Fe8Pt2NiPd (C2/m)

This crystal was built from Fe4PtNi (P2/m; itself made from Fe2Ni by substitution) by replacing 50% of the Ni by Pd in an ordered pattern.

Method
The geometry is from PBEsol (VASP, 450 eV cutoff) under symmetry constraints. Single-point runs followed with r2SCAN (VASP). Values from the machine-learned potential PET-OMat-S follow a separate relaxation.

Computing times, on virtual CPUs of a shared Intel Xeon server
Method | k-points | One run
PBEsol (VASP) | 6×6×6 | not given
r2SCAN (VASP) | 6×6×6 | not given
mBEEF (VASP) | 6×6×6 | not given
PET-OMat-S | n/a | under 1 s on 1 CPU
PBEsol+DMFT (w2dynamics) | 8×8×6 | 14 min on 16 CPUs
One run is the wall time to compute the 12-atom cell from scratch, at fixed geometry with those k-points, plus any analysis of its bands, orbitals and charges, which differs between methods. DMFT's k-points and times are for primitive cells, which can have fewer atoms, and one run covers its bands and all the iterations of its loop.

Bulk Fe8Pt2NiPd was computed with parallel spins. At its relaxed geometry under PBEsol, one antiparallel start ends about 120 meV per magnetic atom higher, and no other order was tried.

Structure
The crystal is monoclinic (C2/m). Its primitive cell in extended XYZ format, in Å:
12
Lattice="3.6334 -0.0019 -3.6337 3.6334 -0.0019 3.6337 -1.8138 -5.5943 0" pbc="T T T"
Fe 0.028 -3.699 0
Fe 3.609 -3.724 0
Fe 3.634 -1.886 1.789
Fe 3.634 -1.886 -1.789
Fe 1.819 -3.712 1.789
Fe 1.819 -3.712 -1.789
Fe 5.425 -1.899 0
Fe 1.844 -1.874 0
Pd 0 0 0
Ni 3.633 -0.002 0
Pt 1.817 -0.001 1.817
Pt 1.817 -0.001 -1.817

Stability
At 0 K, PET-OMat-S finds no imaginary vibration in a supercell of 48 atoms. Its PBEsol energy of mixing from Fe4PtNi and Fe4PtPd in the Cmmm structure is +9 meV/atom.

Properties
Property | PBEsol | PET-OMat-S | r2SCAN
Formation energy (eV/atom) | −0.015 | −0.047 | n/a
Spin moment per atom (μB) | 1.87 | n/a | 2.07
Volume per atom (Å³) | 12.31 | 12.87 | n/a
Bulk modulus (GPa) | n/a | 155 | n/a

It has no band gap in PBEsol, and the states at the Fermi level are mainly Fe d. The force field EAM has no result, as it relaxes the crystal to another structure. Dynamical mean-field theory (PBEsol+DMFT in w2dynamics; U = 6.6 eV and J = 0.82 eV on Fe d; U = 8.5 eV and J = 0.93 eV on Ni d; U = 5.1 eV and J = 0.7 eV on Pd d) describes the paramagnet at 600 K. Such results depend on U and J. The paramagnet is a metal whose carriers scatter strongly off the large moments of Fe, so no mass enhancement is given. It has unscreened d moments of up to 2.1 μB.